Relaxed structures: SrSbNO2

In SrSbNO2, every Sb atom was replaced by As or Bi. Each began in the structure of SrSbNO2, and the atoms and the lattice relaxed within its symmetry.

SrAsNO2 (I4/mcm), held on the lattice of SrSbNO2, relaxed in PBEsol (VASP):
{"group": "I4/mcm", "cell": {"a": 5.695, "c": 8.042}, "sites": [["As", "4c", 0, 0, 0], ["N", "4a", 0, 0, 0.25], ["O", "8h", 0.2374, 0.2626, 0], ["Sr", "4b", 0, 0.5, 0.25]]}
